Relaxed structures: Hf2RuNiSi2

In Hf2RuNiSi2, every Hf atom was replaced by Ti, Zr or Ta. Each began in the structure of Hf2RuNiSi2, and the atoms and the lattice relaxed within its symmetry.

Hf2RuNiSi2 (R-3m), unstable to distortion according to a learned potential, relaxed in PBEsol (SIESTA):
{"group": "R-3m", "cell": {"a": 3.961, "c": 22.515}, "sites": [["Hf", "6c", 0, 0, 0.3858], ["Ni", "3b", 0, 0, 0.5], ["Ru", "3a", 0, 0, 0], ["Si", "6c", 0, 0, 0.1294]]}

Ti2RuNiSi2 (R-3m), relaxed in PBEsol (SIESTA):
{"group": "R-3m", "cell": {"a": 3.853, "c": 21.251}, "sites": [["Ni", "3b", 0, 0, 0.5], ["Ru", "3a", 0, 0, 0], ["Si", "6c", 0, 0, 0.1265], ["Ti", "6c", 0, 0, 0.3836]]}

Zr2RuNiSi2 (R-3m), unstable to distortion according to a learned potential, relaxed in PBEsol (SIESTA):
{"group": "R-3m", "cell": {"a": 3.951, "c": 22.976}, "sites": [["Ni", "3b", 0, 0, 0.5], ["Ru", "3a", 0, 0, 0], ["Si", "6c", 0, 0, 0.1308], ["Zr", "6c", 0, 0, 0.3868]]}

Ta2RuNiSi2 (R-3m), relaxed in PBEsol (SIESTA):
{"group": "R-3m", "cell": {"a": 3.974, "c": 21.369}, "sites": [["Ni", "3b", 0, 0, 0.5], ["Ru", "3a", 0, 0, 0], ["Si", "6c", 0, 0, 0.1271], ["Ta", "6c", 0, 0, 0.3817]]}

Ta2RuNiSi2 (R-3m), held on the lattice of Hf2RuNiSi2, relaxed in LDA (VASP):
{"group": "R-3m", "cell": {"a": 3.925, "c": 22.386}, "sites": [["Ni", "3b", 0, 0, 0.5], ["Ru", "3a", 0, 0, 0], ["Si", "6c", 0, 0, 0.1259], ["Ta", "6c", 0, 0, 0.3832]]}

Ta2RuNiSi2 (R-3m), held on the lattice of Hf2RuNiSi2, relaxed in PBEsol (SIESTA):
{"group": "R-3m", "cell": {"a": 3.961, "c": 22.516}, "sites": [["Ni", "3b", 0, 0, 0.5], ["Ru", "3a", 0, 0, 0], ["Si", "6c", 0, 0, 0.1259], ["Ta", "6c", 0, 0, 0.3828]]}
